Relaxed structures: RhAl

In RhAl, one Al atom in 16 was replaced by Ti or Mo. All runs used one cell of 32 atoms, in which the atoms and the lattice relaxed.

Ti substituting for Al in RhAl (Pm-3m), 1 in 16, relaxed in r2SCAN:
{"group": "Fm-3m", "cell": {"a": 11.943}, "sites": [["Al", "4a", 0, 0, 0], ["Al", "8c", 0.25, 0.25, 0.25], ["Al", "24d", 0, 0.25, 0.25], ["Al", "24e", 0, 0, 0.249], ["Rh", "32f", 0.1251, 0.1251, 0.1251], ["Rh", "32f", 0.1254, 0.1254, 0.3746], ["Ti", "4b", 0, 0, 0.5]]}

Ti substituting for Al in RhAl (Pm-3m), 1 in 16, relaxed in PBEsol:
{"group": "Fm-3m", "cell": {"a": 11.917}, "sites": [["Al", "4a", 0, 0, 0], ["Al", "8c", 0.25, 0.25, 0.25], ["Al", "24d", 0, 0.25, 0.25], ["Al", "24e", 0, 0, 0.2493], ["Rh", "32f", 0.1251, 0.1251, 0.1251], ["Rh", "32f", 0.1254, 0.1254, 0.3746], ["Ti", "4b", 0, 0, 0.5]]}

Ti substituting for Al in RhAl (Pm-3m), 1 in 16, relaxed in HSE06:
{"group": "Fm-3m", "cell": {"a": 11.906}, "sites": [["Al", "4a", 0, 0, 0], ["Al", "8c", 0.25, 0.25, 0.25], ["Al", "24d", 0, 0.25, 0.25], ["Al", "24e", 0, 0, 0.2491], ["Rh", "32f", 0.1252, 0.1252, 0.1252], ["Rh", "32f", 0.1253, 0.1253, 0.3747], ["Ti", "4b", 0, 0, 0.5]]}

Mo substituting for Al in RhAl (Pm-3m), 1 in 16, spin-polarized, relaxed in r2SCAN:
{"group": "Fm-3m", "cell": {"a": 11.968}, "sites": [["Al", "4a", 0, 0, 0], ["Al", "8c", 0.25, 0.25, 0.25], ["Al", "24d", 0, 0.25, 0.25], ["Al", "24e", 0, 0, 0.2504], ["Mo", "4b", 0, 0, 0.5], ["Rh", "32f", 0.1247, 0.1247, 0.1247], ["Rh", "32f", 0.127, 0.127, 0.373]]}

Mo substituting for Al in RhAl (Pm-3m), 1 in 16, spin-polarized, relaxed in PBEsol:
{"group": "Fm-3m", "cell": {"a": 11.94}, "sites": [["Al", "4a", 0, 0, 0], ["Al", "8c", 0.25, 0.25, 0.25], ["Al", "24d", 0, 0.25, 0.25], ["Al", "24e", 0, 0, 0.25], ["Mo", "4b", 0, 0, 0.5], ["Rh", "32f", 0.1249, 0.1249, 0.1249], ["Rh", "32f", 0.1264, 0.1264, 0.3736]]}

Mo substituting for Al in RhAl (Pm-3m), 1 in 16, spin-polarized, relaxed in HSE06:
{"group": "Fm-3m", "cell": {"a": 11.931}, "sites": [["Al", "4a", 0, 0, 0], ["Al", "8c", 0.25, 0.25, 0.25], ["Al", "24d", 0, 0.25, 0.25], ["Al", "24e", 0, 0, 0.2506], ["Mo", "4b", 0, 0, 0.5], ["Rh", "32f", 0.1247, 0.1247, 0.1247], ["Rh", "32f", 0.1271, 0.1271, 0.3729]]}
